Gd6PtAg12Al4 (Im-3m)

The starting structure is that of Y6Pt13Ga4 (Im-3m), with Y replaced by Gd, Ga replaced by Al, and the Pt on one of its sites replaced by Ag.

VASP relaxed the atoms and the lattice in PBE+U, with PBE PAW potentials (Al, Ag, Gd, Pt), a 520 eV cutoff, Gaussian smearing of 0.1 eV, U = 6 eV on Gd f and 4×4×4 k-points along the computed cell's own vectors. The spins are collinear and spin–orbit coupling is left out, so no moment has an orbital part. An atom's moment is the part within a sphere round it, so the atoms' moments needn't add up to the cell's. In a test, a search of spin orders like the one below ended with antiparallel spins for three in four known antiferromagnets, and with parallel ones for seven in eight ferromagnets.

Computing times, on virtual CPUs of a shared server
Method | k-points | Work | Runs | Total CPU time
PBE+U (VASP) | 4×4×4 | 1 cell of 23 atoms, relaxed | 4 | 14 h
A total includes any relaxation, mostly from another method's geometry, and further runs for band edges, spin states, other properties or references, whose cells and meshes can differ.

The PBE+U formation energy is against the pure elements, each relaxed by the same method, and has no fitted corrections. In a test on known compounds, such values lay typically 0.05 eV per atom from measured enthalpies, and over 0.18 in one case of ten. It doesn't show whether the crystal is stable against other compounds.

The crystal is cubic (Im-3m). Its 23-atom cell in fractional coordinates:
a, b, c = 8.608, 8.608, 8.608 Å; α, β, γ = 109.47°, 109.47°, 109.47°
Al 0.5 0.5 0.5
Al 0.5 0 0
Al 0 0 0.5
Al 0 0.5 0
Ag 0.6538 0.3269 0.3269
Ag 0.3269 0 0.6731
Ag 0 0.3269 0.6731
Ag 0.3269 0.6538 0.3269
Ag 0.3462 0.6731 0.6731
Ag 0.6731 0.3462 0.6731
Ag 0 0.6731 0.3269
Ag 0.6731 0 0.3269
Ag 0.6731 0.3269 0
Ag 0.3269 0.3269 0.6538
Ag 0.6731 0.6731 0.3462
Ag 0.3269 0.6731 0
Gd 0 0.2843 0.2843
Gd 0.2843 0 0.2843
Gd 0 0.7157 0.7157
Gd 0.7157 0 0.7157
Gd 0.2843 0.2843 0
Gd 0.7157 0.7157 0
Pt 0 0 0

Spin moments in μB, in the same order of atoms:
PBE+U: 0.01 0.01 0.01 0.01 0.02 0.02 0.02 0.02 0.02 0.02 0.02 0.02 0.02 0.02 0.02 0.02 6.99 6.99 6.99 6.99 6.99 6.99 0.01

Net spin moment of the 23-atom cell: PBE+U gives 45.48 μB
Formation energy: PBE+U gives −0.360 eV/atom
Volume: PBE+U gives 21.34 Å³ per atom

In PBE+U the state given has parallel spins, and no gap or one of under 0.1 eV. Its spins started with sizes of 7 μB on Gd. The crystal was first relaxed from a start with parallel spins, and two other patterns of signs were then tried at that geometry. The first state is the one given. The nearest other had antiparallel spins that don't cancel, with a net moment of 30.54 μB for this cell, and lay 9 meV per atom of Gd above it. So small a difference leaves the true order open. The relaxation kept the symmetry of the atoms and their starting spins. Any distortions of under 0.02 Å were then averaged out.